Computed properties of ZrTiV2Si4 (Pmmm)

This crystal was built from HfTiV2Si4 (Pmm2; itself made from TiSi by substitution) by replacing Hf by Zr.

How was it computed?
The geometry is from PBEsol (Quantum ESPRESSO, 45 Ry cutoff) under symmetry constraints. Values from the machine-learned potential PET-MAD-S 1.6 follow a separate relaxation.

Computing times, on virtual CPUs of a shared server
Method | k-points | One run
PBEsol (Quantum ESPRESSO) | 10×5×9 | 2.6 min on 8 CPUs
r2SCAN (GPAW) | 10×5×9 | not given
PET-MAD-S 1.6 | n/a | under 1 s on 1 CPU
One run is the wall time to compute the 8-atom cell from scratch, at fixed geometry with those k-points, plus any analysis of its bands, orbitals and charges, which differs between methods.

A machine-learned potential finds that this structure, once disturbed, distorts and gains at least 37 meV per atom. The density of states is a broadened average over interpolated bands, and can be 20% or more from the value at the Fermi level itself.

Where are the atoms?
The crystal is orthorhombic (Pmmm). Its primitive cell in POSCAR format:
ZrTiV2Si4
1.0
3.5319 0 0
0 7.4692 0
0 0 4.2951
Si Ti V Zr
4 1 2 1
Direct
0 0.7335 0.5508
0 0.2665 0.5508
0.5 0.2707 0.0508
0.5 0.7293 0.0508
0.5 0 0.5508
0 0.5 0.0508
0.5 0.5 0.5508
0 0 0.0508

What does the calculation predict?
Property | Method and value
Formation energy (eV/atom) | PBEsol gives −0.454, PET-MAD-S 1.6 gives −0.348
Volume per atom (Å³) | PBEsol gives 14.16, PET-MAD-S 1.6 gives 14.44
Bulk modulus (GPa) | PET-MAD-S 1.6 gives 135
Density of states at E_F (states/eV per atom) | PBEsol gives 0.57

It has no band gap in PBEsol.

What is known of its stability?
At 0 K, PET-MAD-S 1.6 finds it unstable, with imaginary vibration at the zone centre (down to 96i cm⁻¹).